Relaxed structures from a DFT study of Pd on Si's site in SiO2 (P3221)

They can include metastable forms and reference structures, such as a clean host or a free molecule. Learned potentials proposed many of the starting structures, and made any amorphous part.

A periodic cell (O48PdSi23, charge -2), relaxed in r2SCAN:
72
Lattice="-4.9196 -8.521 0 -9.8392 0 0 0 0 -10.8317" pbc="T T T"
Si -13.433 -6.29 -10.757
Si -6.142 -1.926 -10.691
O -9.51 -2.047 -10.502
O -7.033 -5.962 -10.286
O -11.946 -6.176 -10.169
O -4.637 -1.705 -10.149
O -2.187 -2.514 -9.777
O -9.411 -6.748 -9.726
O -4.624 -6.631 -9.572
O -7.149 -2.394 -9.532
Si -10.889 -6.776 -9.052
Si -8.698 -2.1 -9.083
Si -6.118 -6.419 -9.024
Si -3.605 -2.252 -9.037
O -11.147 -8.294 -8.673
O -6.637 -7.793 -8.371
O -4.107 -3.639 -8.386
O -9.026 -0.717 -8.394
O -9.18 -3.478 -8.322
O -10.827 -5.585 -7.915
O -6.166 -5.223 -7.935
O -3.449 -1.155 -7.876
Si -10.036 -4.339 -7.261
Si -5.073 -4.252 -7.224
Pd -7.569 -0.041 -7.165
Si -2.537 -0.02 -7.199
O -8.336 -7.413 -6.475
O -11.09 -3.333 -6.537
O -5.843 -3.027 -6.511
O -4.176 -5.182 -6.257
O -9.025 -4.908 -6.12
O -1.654 -0.758 -6.069
O -13.796 -7.933 -5.771
O -6.069 -0.272 -5.827
Si -8.493 -6.243 -5.394
Si -10.998 -2.151 -5.434
Si -5.89 -1.795 -5.413
Si -13.541 -6.44 -5.311
O -12.005 -6.07 -4.877
O -9.493 -2.003 -4.909
O -7.071 -5.902 -4.695
O -4.416 -1.847 -4.74
O -6.97 -2.333 -4.285
O -9.502 -6.728 -4.235
O -2.052 -2.584 -4.144
O -4.567 -6.308 -3.932
Si -11.007 -6.51 -3.698
Si -8.459 -2.214 -3.701
Si -6.091 -6.344 -3.485
Si -3.517 -2.308 -3.522
O -6.535 -7.814 -2.969
O -11.524 -7.8 -2.885
O -8.909 -3.575 -2.932
O -4.16 -3.594 -2.806
O -10.922 -5.3 -2.624
O -8.534 -1.027 -2.596
O -3.457 -1.117 -2.431
O -6.152 -5.294 -2.254
Si -9.995 -4.204 -1.911
Si -12.514 -8.49 -1.819
Si -7.47 -8.465 -1.825
Si -5.094 -4.224 -1.649
O -11.054 -3.106 -1.359
O -8.426 -7.313 -1.245
O -13.482 -7.418 -1.093
O -6.023 -3.124 -0.951
O -9.141 -4.858 -0.702
O -6.671 -0.652 -0.69
O -1.639 -0.58 -0.652
O -4.07 -4.892 -0.591
Si -8.505 -6.197 -0.076
Si -1.192 -2.048 -0.133

A periodic cell (O48PdSi23, charge -2, atomic moments summing to 1.8 μB), relaxed in r2SCAN:
72
Lattice="-4.9196 -8.521 0 -9.8392 0 0 0 0 -10.8317" pbc="T T T"
Si -8.511 -6.311 -10.766
Si -13.376 -6.204 -10.794
Si -6.169 -2.088 -10.778
Si -10.94 -2.043 -10.823
O -11.915 -6.002 -10.17
O -4.695 -1.815 -10.178
O -9.528 -1.855 -10.093
O -7.123 -5.969 -10.027
O -2.212 -2.551 -9.773
O -9.542 -6.963 -9.734
O -4.629 -6.496 -9.655
O -7.15 -2.678 -9.654
Si -3.616 -2.222 -9.053
Si -11.029 -6.833 -9.044
Si -6.022 -6.304 -8.887
Si -8.608 -2.583 -8.934
O -11.63 -8.254 -8.753
O -9.248 -4.076 -8.678
O -6.397 -7.725 -8.217
O -4.065 -3.529 -8.236
O -3.42 -0.984 -8.048
O -10.849 -5.838 -7.759
O -6.043 -5.13 -7.772
O -8.662 -1.937 -7.51
Si -10.017 -4.538 -7.323
Pd -13.104 -8.498 -7.227
Si -7.387 -8.516 -7.224
Si -5.115 -3.982 -7.079
O -13.491 -6.515 -6.943
O -10.981 -3.406 -6.649
O -6.002 -2.716 -6.646
O -8.322 -7.477 -6.442
O -1.557 -0.821 -6.19
O -8.981 -4.951 -6.136
O -4.355 -4.443 -5.716
O -6.717 -0.259 -5.703
Si -3.676 -5.927 -5.494
Si -10.976 -2.233 -5.532
Si -8.538 -6.295 -5.376
Si -6.141 -1.685 -5.383
O -9.581 -2.018 -4.772
O -12.088 -5.827 -4.715
O -4.636 -1.573 -4.727
O -7.148 -5.992 -4.621
O -4.624 -6.719 -4.401
O -2.227 -2.585 -4.384
O -9.633 -6.758 -4.291
O -7.025 -2.476 -4.229
Si -3.622 -2.213 -3.669
Si -11.085 -6.48 -3.645
Si -6.006 -6.525 -3.617
Si -8.498 -2.307 -3.623
O -6.445 -7.943 -2.981
O -4.189 -3.548 -2.972
O -11.6 -7.817 -2.905
O -8.899 -3.689 -2.88
O -10.895 -5.376 -2.468
O -8.559 -1.099 -2.528
O -3.393 -1.145 -2.463
O -5.874 -5.473 -2.401
Si -9.925 -4.296 -1.79
Si -5.01 -4.258 -1.794
Si -7.605 -0.015 -1.797
Si -2.467 -0.009 -1.806
O -8.275 -7.356 -1.159
O -10.844 -3.113 -1.195
O -6.026 -3.238 -1.086
O -13.421 -7.42 -1.045
O -3.949 -4.832 -0.72
O -6.674 -0.766 -0.717
O -9.06 -4.954 -0.608
O -1.555 -0.629 -0.627

A periodic cell (O48PdSi23, atomic moments summing to 1.8 μB), relaxed in r2SCAN:
72
Lattice="-4.9196 -8.521 0 -9.8392 0 0 0 0 -10.8317" pbc="T T T"
Si -8.513 -6.277 -10.814
Si -10.956 -1.979 -10.806
O -11.968 -5.887 -10.287
O -4.654 -1.783 -10.225
O -7.105 -5.985 -10.092
O -9.514 -1.783 -10.098
O -7.079 -2.696 -9.779
O -9.572 -6.877 -9.75
O -2.168 -2.485 -9.695
O -4.603 -6.596 -9.632
Si -11.053 -6.603 -9.158
Si -8.512 -2.537 -9.075
Si -3.623 -2.219 -9.061
O -11.792 -8.032 -8.873
Si -6.046 -6.393 -8.947
O -9.14 -3.937 -8.562
O -6.498 -7.793 -8.285
O -4.117 -3.568 -8.335
O -3.523 -1.046 -7.96
O -10.919 -5.656 -7.849
O -6.004 -5.26 -7.784
O -8.317 -1.76 -7.657
Si -10.014 -4.441 -7.287
Si -7.472 -8.519 -7.222
Si -5.093 -4.079 -7.154
Pd -7.775 -0.005 -7.221
O -13.203 -6.76 -6.789
O -10.925 -3.256 -6.662
O -5.994 -2.86 -6.592
O -8.444 -7.469 -6.49
O -1.583 -0.725 -6.155
O -9.043 -4.95 -6.102
O -4.223 -4.592 -5.879
O -6.883 -0.491 -5.564
Si -10.967 -2.126 -5.497
Si -8.543 -6.301 -5.382
Si -3.587 -5.989 -5.369
Si -6.134 -1.915 -5.282
O -7.087 -6.038 -4.751
O -9.524 -1.928 -4.811
O -12 -5.824 -4.653
O -4.654 -1.638 -4.689
O -4.595 -6.753 -4.361
O -2.186 -2.535 -4.352
O -9.572 -6.743 -4.219
O -7.049 -2.636 -4.154
Si -6.032 -6.545 -3.644
Si -8.537 -2.329 -3.597
Si -3.592 -2.238 -3.627
Si -11.016 -6.484 -3.549
O -6.501 -7.945 -2.999
O -4.114 -3.641 -3.029
O -11.583 -7.861 -2.94
O -9.045 -3.699 -2.922
O -5.948 -5.44 -2.475
O -8.525 -1.136 -2.497
O -3.426 -1.175 -2.418
O -10.92 -5.428 -2.334
Si -5.055 -4.246 -1.87
Si -7.431 -8.518 -1.805
Si -7.603 -0.001 -1.805
Si -9.976 -4.273 -1.741
O -6.004 -3.096 -1.274
O -8.346 -7.339 -1.194
O -13.442 -7.383 -1.116
O -10.878 -3.081 -1.147
O -4.128 -4.821 -0.685
O -6.671 -0.665 -0.665
O -9.038 -4.873 -0.577
O -1.585 -0.574 -0.611
Si -6.1 -2.041 -0.059
Si -3.616 -6.192 -0.014

A periodic cell (O48PdSi23, charge +2), relaxed in r2SCAN:
72
Lattice="-4.9196 -8.521 0 -9.8392 0 0 0 0 -10.8317" pbc="T T T"
Si -3.63 -6.242 -10.825
O -6.996 -6.027 -10.26
O -9.526 -1.82 -10.276
O -11.973 -5.954 -10.249
O -4.601 -1.73 -10.2
O -9.448 -6.668 -9.678
O -2.143 -2.503 -9.659
O -4.554 -6.746 -9.595
O -7.04 -2.45 -9.607
Si -10.919 -6.401 -9.137
Si -8.549 -2.311 -9.101
Si -6.059 -6.522 -9.033
Si -3.609 -2.25 -9.031
O -11.427 -7.968 -8.724
O -6.599 -7.897 -8.389
O -9.064 -3.627 -8.351
O -4.147 -3.637 -8.406
O -8.764 -0.99 -8.065
O -6.058 -5.377 -7.882
O -3.559 -1.139 -7.858
O -10.931 -5.449 -7.846
Si -5.093 -4.255 -7.263
Pd -12.325 -8.515 -7.214
Si -10.011 -4.266 -7.189
Si -2.608 0 -7.22
O -8.482 -7.378 -6.589
O -10.964 -3.131 -6.575
O -5.998 -3.068 -6.595
O -13.692 -7.549 -6.355
O -4.155 -4.909 -6.102
O -9.075 -4.884 -6.038
O -1.693 -0.625 -6.041
O -6.459 -0.539 -5.736
Si -8.535 -6.271 -5.415
Si -10.977 -2.001 -5.411
Si -3.641 -6.213 -5.335
Si -5.986 -2.111 -5.308
O -11.968 -6.073 -4.838
O -7.07 -6.019 -4.784
O -4.518 -1.853 -4.757
O -9.476 -1.769 -4.843
O -9.527 -6.791 -4.246
O -4.616 -6.699 -4.157
O -7.051 -2.551 -4.203
O -2.07 -2.517 -4.189
Si -10.984 -6.546 -3.612
Si -6.129 -6.509 -3.573
Si -8.545 -2.273 -3.618
Si -3.53 -2.314 -3.546
O -11.552 -7.913 -2.98
O -6.612 -7.915 -2.975
O -9.093 -3.655 -3.013
O -4.112 -3.688 -2.94
O -10.953 -5.416 -2.462
O -8.487 -1.15 -2.459
O -6.047 -5.386 -2.421
O -3.542 -1.176 -2.41
Si -12.486 -8.518 -1.804
Si -10.008 -4.267 -1.837
Si -5.093 -4.25 -1.778
Si -2.619 -0.005 -1.801
O -13.409 -7.366 -1.151
O -8.48 -7.37 -1.192
O -10.955 -3.128 -1.191
O -6.03 -3.09 -1.16
O -9.034 -4.85 -0.679
O -4.188 -4.863 -0.594
O -6.631 -0.6 -0.627
O -1.681 -0.602 -0.628
Si -8.46 -6.223 -0.064
Si -6.06 -1.969 0
Si -1.196 -2.01 -0.033

A periodic cell (O48PdSi23, charge -4), relaxed in r2SCAN:
72
Lattice="-4.9196 -8.521 0 -9.8392 0 0 0 0 -10.8317" pbc="T T T"
Si -10.912 -2.028 -10.814
Si -8.602 -6.326 -10.677
Si -6.128 -1.653 -10.49
O -11.882 -6.21 -10.332
O -9.456 -1.848 -10.208
O -4.476 -1.687 -10.201
O -7.138 -5.98 -10.086
O -4.648 -6.452 -9.659
O -2.093 -2.548 -9.675
O -9.504 -6.885 -9.503
O -7.115 -2.558 -9.518
O -6.295 -0.2 -9.513
Si -11.132 -7.01 -9.037
Si -3.537 -2.207 -9.026
Si -6.058 -6.332 -8.925
Si -8.61 -2.401 -8.874
O -9.178 -3.94 -8.62
O -6.463 -7.756 -8.276
O -4.123 -3.53 -8.318
Pd -12.52 -8.288 -7.933
O -11.004 -5.67 -7.938
O -3.339 -1.09 -7.878
O -6.081 -5.163 -7.807
O -8.904 -1.601 -7.568
Si -10.075 -4.504 -7.398
Si -2.389 -0.018 -7.155
Si -5.128 -4.021 -7.136
O -13.795 -7.116 -6.716
O -11.013 -3.374 -6.668
O -6.004 -2.794 -6.589
O -8.233 -7.483 -6.38
O -9.065 -5.01 -6.202
O -1.493 -0.78 -6.059
O -4.27 -4.625 -5.91
O -6.573 -0.27 -5.572
Si -3.744 -6.147 -5.524
Si -10.905 -2.243 -5.523
Si -8.53 -6.272 -5.376
Si -6.06 -1.703 -5.339
O -12.088 -5.915 -4.89
O -9.472 -2.219 -4.824
O -4.501 -1.725 -4.787
O -7.172 -5.87 -4.591
O -9.61 -6.748 -4.279
O -2.109 -2.607 -4.308
O -4.643 -6.532 -4.184
O -6.921 -2.523 -4.158
Si -11.101 -6.424 -3.74
Si -8.417 -2.314 -3.626
Si -3.532 -2.237 -3.635
Si -6.062 -6.308 -3.489
O -11.663 -7.634 -2.867
O -6.518 -7.709 -2.82
O -4.158 -3.48 -2.843
O -10.898 -5.195 -2.686
O -8.796 -3.609 -2.724
O -8.612 -0.983 -2.719
O -3.341 -1.071 -2.523
O -6.009 -5.206 -2.317
Si -12.578 -8.503 -1.874
Si -9.948 -4.259 -1.799
Si -7.435 -8.472 -1.739
Si -5.036 -4.091 -1.616
O -10.895 -3.098 -1.197
O -13.569 -7.518 -1.052
O -8.433 -7.434 -1.033
O -6.666 -0.837 -0.991
O -3.915 -4.899 -0.754
O -5.885 -3.089 -0.752
O -9.219 -5.04 -0.604
O -1.59 -0.623 -0.6
Si -13.399 -6.281 0

A periodic cell (O48PdSi23, charge -3, atomic moments summing to 0.9 μB), relaxed in r2SCAN:
72
Lattice="-4.9196 -8.521 0 -9.8392 0 0 0 0 -10.8317" pbc="T T T"
Si -8.497 -6.269 -10.792
Si -13.397 -6.226 -10.796
Si -6.132 -2.043 -10.715
O -9.495 -2.098 -10.36
O -11.929 -6.158 -10.162
O -4.639 -1.75 -10.173
O -7.1 -5.821 -10.112
O -2.194 -2.633 -9.843
O -9.478 -6.758 -9.633
O -4.638 -6.394 -9.635
O -7.098 -2.586 -9.558
Si -3.562 -2.24 -9.076
Si -10.971 -6.769 -8.953
Si -8.626 -2.399 -8.997
Si -6.058 -6.241 -8.922
O -9.113 -3.876 -8.469
O -11.318 -8.2 -8.434
O -6.5 -7.691 -8.38
O -4.092 -3.53 -8.283
O -3.322 -1.052 -8.029
O -8.912 -1.321 -7.905
O -10.951 -5.59 -7.806
O -6.09 -5.088 -7.787
Si -7.369 -8.459 -7.275
Si -10.019 -4.412 -7.247
Si -5.12 -3.971 -7.088
O -4.092 -6.958 -6.792
Pd -7.613 -0.278 -6.693
O -8.328 -7.381 -6.571
O -10.935 -3.232 -6.61
O -5.981 -2.72 -6.575
O -9.054 -4.936 -6.051
O -1.586 -0.667 -6.13
O -4.263 -4.55 -5.843
Si -3.751 -6.096 -5.537
Si -10.963 -2.07 -5.489
Si -8.472 -6.288 -5.393
Si -6.112 -1.502 -5.397
O -11.179 -8.35 -5.117
O -12.063 -6.024 -4.954
O -9.538 -1.844 -4.785
O -4.543 -1.644 -4.846
O -7.034 -5.964 -4.73
O -2.156 -2.51 -4.319
O -9.422 -6.847 -4.239
O -4.553 -6.617 -4.172
O -7.017 -2.278 -4.218
Si -11.058 -6.874 -3.968
Si -3.616 -2.212 -3.694
Si -6.017 -6.459 -3.575
Si -8.502 -2.254 -3.614
O -6.531 -7.863 -2.964
O -8.942 -3.684 -3.006
O -4.213 -3.535 -2.991
O -11.575 -7.866 -2.762
O -10.905 -5.508 -2.821
O -3.488 -1.107 -2.506
O -5.992 -5.379 -2.366
O -8.586 -1.136 -2.434
Si -10.015 -4.464 -2.042
Si -5.013 -4.232 -1.786
Si -2.499 -0.048 -1.816
Si -7.637 -0.03 -1.722
O -10.969 -3.337 -1.335
O -13.521 -7.465 -1.006
O -8.265 -7.498 -0.988
O -5.973 -3.188 -1.026
O -9.108 -5.068 -0.833
O -3.92 -4.861 -0.769
O -1.525 -0.807 -0.786
O -6.724 -0.73 -0.589
Si -10.955 -2.236 -0.159

A periodic cell (O48PdSi23, charge -1, atomic moments summing to 0.9 μB), relaxed in r2SCAN:
72
Lattice="-4.9196 -8.521 0 -9.8392 0 0 0 0 -10.8317" pbc="T T T"
Si -8.545 -6.317 -10.777
Si -10.917 -1.99 -10.797
O -11.975 -5.913 -10.211
O -4.656 -1.801 -10.21
O -9.496 -1.794 -10.065
O -7.158 -5.986 -10.032
O -9.616 -6.944 -9.75
O -7.093 -2.712 -9.767
O -4.645 -6.575 -9.67
O -2.164 -2.488 -9.719
Si -11.091 -6.707 -9.083
Si -3.607 -2.225 -9.059
Si -8.512 -2.567 -9.008
Si -6.05 -6.361 -8.923
O -11.799 -8.113 -8.781
O -9.18 -4.004 -8.625
O -6.463 -7.773 -8.26
O -4.073 -3.574 -8.319
O -3.488 -1.036 -7.978
O -10.875 -5.733 -7.8
O -6 -5.215 -7.778
O -8.373 -1.889 -7.58
Si -9.999 -4.48 -7.307
Si -7.445 -8.519 -7.222
Pd -8.104 -0.002 -7.222
Si -5.078 -4.04 -7.134
O -13.298 -6.634 -6.866
O -10.92 -3.303 -6.668
O -5.957 -2.79 -6.639
O -8.406 -7.476 -6.471
O -1.55 -0.747 -6.18
O -8.996 -4.943 -6.119
O -4.261 -4.519 -5.816
O -6.878 -0.407 -5.665
Si -10.972 -2.159 -5.52
Si -8.527 -6.293 -5.383
Si -3.594 -5.957 -5.437
Si -6.172 -1.813 -5.359
O -9.567 -1.947 -4.773
O -7.085 -6.032 -4.722
O -12.014 -5.814 -4.678
O -4.696 -1.576 -4.691
O -4.577 -6.73 -4.378
O -2.239 -2.539 -4.412
O -9.575 -6.722 -4.234
O -7.057 -2.603 -4.23
Si -3.626 -2.206 -3.666
Si -11.031 -6.469 -3.585
Si -5.997 -6.532 -3.645
Si -8.516 -2.326 -3.611
O -6.463 -7.928 -2.983
O -4.128 -3.594 -3.024
O -11.565 -7.842 -2.934
O -8.988 -3.697 -2.902
O -5.917 -5.433 -2.467
O -3.398 -1.153 -2.453
O -8.498 -1.13 -2.508
O -10.92 -5.4 -2.376
Si -5.031 -4.237 -1.861
Si -9.951 -4.284 -1.75
Si -7.578 0 -1.806
Si -2.479 0 -1.805
O -8.319 -7.369 -1.159
O -6 -3.119 -1.239
O -13.413 -7.386 -1.103
O -10.837 -3.088 -1.143
O -4.07 -4.821 -0.706
O -6.65 -0.681 -0.675
O -9.051 -4.929 -0.588
O -1.546 -0.595 -0.626
Si -3.594 -6.192 0.001
Si -6.112 -2.054 -0.028

A periodic cell (O48PdSi23, charge -1, atomic moments summing to 2.8 μB), relaxed in r2SCAN:
72
Lattice="-4.9196 -8.521 0 -9.8392 0 0 0 0 -10.8317" pbc="T T T"
Si -13.41 -6.229 -10.812
Si -6.135 -2.001 -10.775
O -11.912 -5.979 -10.27
O -9.519 -1.884 -10.28
O -6.995 -5.961 -10.193
O -4.658 -1.76 -10.172
O -9.429 -6.714 -9.679
O -2.184 -2.534 -9.73
O -4.551 -6.642 -9.598
O -7.124 -2.527 -9.608
Si -10.944 -6.625 -9.124
Si -6.017 -6.412 -8.97
Si -8.64 -2.429 -9.025
Si -3.611 -2.236 -9.04
O -11.409 -8.113 -8.797
O -9.184 -3.896 -8.563
O -6.529 -7.805 -8.343
O -4.117 -3.584 -8.319
O -3.467 -1.085 -7.928
O -10.963 -5.63 -7.829
O -6.039 -5.251 -7.836
O -8.862 -1.508 -7.745
Si -10.039 -4.418 -7.287
Si -5.12 -4.102 -7.157
Pd -7.644 -0.01 -7.215
Si -2.519 0 -7.22
O -13.767 -7.006 -6.713
O -10.957 -3.266 -6.61
O -6.041 -2.889 -6.611
O -8.386 -7.434 -6.512
O -9.039 -4.935 -6.122
O -1.61 -0.716 -6.097
O -4.266 -4.628 -5.882
O -6.482 -0.408 -5.636
Si -10.932 -2.109 -5.474
Si -8.531 -6.282 -5.402
Si -3.718 -6.095 -5.424
Si -6.019 -1.898 -5.313
O -12.044 -6 -4.836
O -9.463 -1.881 -4.85
O -4.503 -1.813 -4.762
O -7.103 -5.984 -4.713
O -9.576 -6.759 -4.269
O -4.602 -6.647 -4.174
O -2.067 -2.561 -4.248
O -6.987 -2.545 -4.168
Si -11.054 -6.519 -3.667
Si -6.074 -6.472 -3.568
Si -8.487 -2.291 -3.631
Si -3.52 -2.302 -3.595
O -6.547 -7.891 -2.967
O -9.02 -3.664 -2.977
O -11.57 -7.858 -2.937
O -4.108 -3.639 -2.913
O -10.952 -5.386 -2.511
O -3.462 -1.157 -2.45
O -8.515 -1.124 -2.504
O -6.032 -5.375 -2.384
Si -12.508 -8.52 -1.805
Si -7.472 -8.519 -1.805
Si -9.994 -4.279 -1.849
Si -5.07 -4.239 -1.763
O -8.386 -7.363 -1.162
O -10.959 -3.142 -1.232
O -13.436 -7.392 -1.112
O -6.027 -3.128 -1.105
O -9.04 -4.884 -0.695
O -6.659 -0.662 -0.667
O -4.104 -4.854 -0.628
O -1.629 -0.626 -0.641
Si -8.449 -6.22 -0.014
Si -10.996 -2.048 -0.046

A periodic cell (O48PdSi23, charge +1, atomic moments summing to 0.9 μB), relaxed in r2SCAN:
72
Lattice="-4.9196 -8.521 0 -9.8392 0 0 0 0 -10.8317" pbc="T T T"
Si -3.624 -6.243 -10.823
Si -6.067 -1.969 -10.827
O -11.968 -5.953 -10.254
O -6.998 -6.012 -10.253
O -9.519 -1.868 -10.331
O -4.603 -1.736 -10.2
O -9.445 -6.677 -9.691
O -2.145 -2.506 -9.667
O -4.558 -6.724 -9.591
O -7.047 -2.467 -9.619
Si -10.925 -6.452 -9.146
Si -8.561 -2.293 -9.118
Si -6.057 -6.499 -9.023
Si -3.607 -2.249 -9.033
O -11.426 -8.014 -8.781
O -6.597 -7.875 -8.381
O -9.075 -3.622 -8.366
O -4.143 -3.628 -8.387
O -8.748 -0.978 -8.111
O -10.919 -5.479 -7.861
O -6.062 -5.349 -7.877
O -3.55 -1.13 -7.869
Si -10.011 -4.283 -7.212
Si -5.091 -4.236 -7.237
Pd -7.368 -0.003 -7.219
Si -2.599 0.001 -7.219
O -8.473 -7.387 -6.578
O -10.971 -3.158 -6.579
O -5.988 -3.035 -6.582
O -13.667 -7.557 -6.321
O -9.071 -4.892 -6.054
O -4.165 -4.913 -6.086
O -1.689 -0.645 -6.049
O -6.482 -0.497 -5.665
Si -8.532 -6.271 -5.412
Si -10.976 -2.022 -5.419
Si -3.646 -6.233 -5.324
Si -5.995 -2.062 -5.296
O -11.972 -6.054 -4.824
O -7.069 -6.016 -4.778
O -9.479 -1.794 -4.847
O -4.517 -1.844 -4.745
O -9.526 -6.786 -4.244
O -7.046 -2.555 -4.194
O -2.073 -2.529 -4.195
O -4.606 -6.652 -4.109
Si -10.99 -6.548 -3.617
Si -6.119 -6.49 -3.561
Si -8.539 -2.273 -3.619
Si -3.532 -2.32 -3.546
O -11.549 -7.909 -2.969
O -6.606 -7.906 -2.975
O -9.094 -3.65 -3.005
O -4.119 -3.691 -2.936
O -10.945 -5.425 -2.46
O -8.496 -1.142 -2.468
O -6.091 -5.371 -2.399
O -3.529 -1.178 -2.411
Si -12.49 -8.518 -1.804
Si -10.019 -4.265 -1.836
Si -5.105 -4.254 -1.777
Si -2.61 -0.003 -1.803
O -8.464 -7.36 -1.195
O -11.001 -3.145 -1.214
O -6.024 -3.084 -1.159
O -13.417 -7.374 -1.142
O -9.041 -4.841 -0.678
O -4.189 -4.869 -0.602
O -6.63 -0.606 -0.638
O -1.679 -0.611 -0.631
Si -8.46 -6.213 -0.064
Si -1.192 -2.029 -0.049

A periodic cell (O48PdSi23, charge +1, atomic moments summing to 2.7 μB), relaxed in r2SCAN:
72
Lattice="-4.9196 -8.521 0 -9.8392 0 0 0 0 -10.8317" pbc="T T T"
Si -13.45 -6.274 -10.8
Si -6.072 -1.962 -10.801
O -9.528 -1.946 -10.435
O -6.999 -5.998 -10.287
O -11.958 -6.117 -10.191
O -4.611 -1.726 -10.175
O -9.404 -6.69 -9.688
O -2.152 -2.534 -9.702
O -4.577 -6.699 -9.574
O -7.071 -2.434 -9.594
Si -8.609 -2.264 -9.169
Si -10.871 -6.542 -9.089
Si -6.085 -6.476 -9.038
Si -3.599 -2.26 -9.031
O -11.168 -8.101 -8.557
O -6.588 -7.861 -8.382
O -4.13 -3.641 -8.385
O -9.105 -3.52 -8.308
O -8.797 -0.82 -8.338
O -10.885 -5.479 -7.874
O -6.113 -5.312 -7.908
O -3.509 -1.145 -7.87
Si -5.102 -4.246 -7.25
Si -7.503 -8.52 -7.22
Si -10.024 -4.276 -7.196
Pd -7.518 -0.006 -7.22
O -8.43 -7.372 -6.575
O -5.956 -3.041 -6.567
O -11.029 -3.199 -6.545
O -13.711 -7.711 -6.098
O -4.191 -5.013 -6.141
O -9.056 -4.879 -6.057
O -1.673 -0.657 -6.055
O -6.24 -0.42 -5.891
Si -8.521 -6.26 -5.412
Si -11.005 -2.044 -5.406
Si -5.946 -1.978 -5.352
Si -3.69 -6.263 -5.274
O -9.497 -1.824 -4.868
O -11.993 -6.085 -4.846
O -7.074 -5.986 -4.742
O -4.481 -1.826 -4.749
O -9.531 -6.796 -4.268
O -7.037 -2.401 -4.255
O -2.078 -2.532 -4.16
O -4.613 -6.577 -4.01
Si -10.992 -6.556 -3.64
Si -8.529 -2.246 -3.643
Si -6.145 -6.464 -3.51
Si -3.546 -2.323 -3.528
O -11.556 -7.903 -2.966
O -6.623 -7.904 -2.975
O -9.031 -3.637 -3.003
O -4.161 -3.686 -2.929
O -10.931 -5.407 -2.516
O -8.52 -1.121 -2.486
O -3.551 -1.181 -2.392
O -6.124 -5.372 -2.322
Si -10.014 -4.251 -1.874
Si -12.501 -8.52 -1.805
Si -2.63 0.001 -1.804
Si -5.096 -4.268 -1.736
O -11.042 -3.144 -1.291
O -8.479 -7.343 -1.217
O -13.441 -7.397 -1.128
O -6.013 -3.11 -1.096
O -9.082 -4.835 -0.68
O -4.118 -4.883 -0.605
O -6.641 -0.616 -0.641
O -1.701 -0.612 -0.632
Si -8.47 -6.201 -0.081
Si -1.222 -2.054 -0.102

A periodic cell (O48PdSi23, charge +2), relaxed in r2SCAN:
72
Lattice="-4.9196 -8.521 0 -9.8392 0 0 0 0 -10.8317" pbc="T T T"
Si -3.637 -6.234 -10.829
Si -10.971 -1.988 -10.827
O -11.979 -5.919 -10.265
O -7.005 -6.068 -10.248
O -9.488 -1.732 -10.207
O -4.562 -1.726 -10.229
O -9.471 -6.701 -9.689
O -4.544 -6.762 -9.594
O -2.107 -2.478 -9.636
O -7.006 -2.408 -9.606
Si -10.933 -6.387 -9.153
Si -8.499 -2.261 -9.056
Si -6.05 -6.546 -9.03
Si -3.588 -2.239 -9.042
O -11.552 -7.925 -8.753
O -6.567 -7.919 -8.367
O -9.061 -3.609 -8.375
O -4.137 -3.628 -8.421
O -10.915 -5.438 -7.859
O -6.039 -5.389 -7.892
O -3.573 -1.128 -7.866
O -8.613 -1.15 -7.793
Si -5.088 -4.25 -7.286
Si -9.994 -4.251 -7.202
Si -2.612 -0.004 -7.215
Pd -12.315 -8.355 -7.132
O -8.472 -7.361 -6.604
O -10.949 -3.127 -6.572
O -6.01 -3.088 -6.612
O -13.748 -7.518 -6.304
O -9.055 -4.869 -6.054
O -4.149 -4.881 -6.107
O -1.729 -0.638 -6.019
O -6.267 -0.519 -5.861
Si -8.526 -6.258 -5.426
Si -10.989 -2.007 -5.399
Si -3.668 -6.164 -5.298
Si -5.982 -2.114 -5.344
O -11.969 -6.091 -4.867
O -7.064 -6.014 -4.783
O -4.52 -1.896 -4.757
O -9.512 -1.731 -4.803
O -9.525 -6.774 -4.262
O -7.076 -2.478 -4.252
O -2.079 -2.565 -4.19
O -4.617 -6.63 -4.099
Si -10.978 -6.528 -3.622
Si -8.552 -2.243 -3.608
Si -6.15 -6.493 -3.547
Si -3.532 -2.348 -3.54
O -11.553 -7.894 -2.996
O -6.614 -7.916 -2.976
O -9.066 -3.638 -3.005
O -4.133 -3.718 -2.939
O -10.953 -5.38 -2.49
O -6.108 -5.372 -2.39
O -3.525 -1.208 -2.409
O -8.468 -1.141 -2.432
Si -12.467 -8.498 -1.803
Si -9.986 -4.258 -1.833
Si -5.127 -4.246 -1.766
Si -2.605 -0.033 -1.798
O -8.483 -7.411 -1.188
O -13.4 -7.348 -1.16
O -6.035 -3.058 -1.169
O -10.898 -3.122 -1.143
O -9.02 -4.887 -0.694
O -4.224 -4.861 -0.582
O -6.589 -0.559 -0.635
O -1.647 -0.606 -0.634
Si -8.464 -6.26 -0.067
Si -6.036 -1.936 -0.007
